Relaxed structures: CrNbCN

Shear strain was applied to CrNbCN between [11-20] and [1-100]. The strain is the decrease of the right angle between them, in hundredths of a radian. Only the atoms relaxed in the strained cells.

CrNbCN (R3m), +4.5% shear strain between [11-20] and [1-100], spin-polarized, relaxed in PBE (VASP):
4
Lattice="-3.0892 -0.0695 0 -1.4844 2.6406 0 1.5647 0.9265 -4.8657" pbc="T T T"
N -1.504 0.86 -4.858
Cr -1.506 2.639 -3.498
C 0.033 1.783 -2.555
Nb -1.516 0.856 -1.254
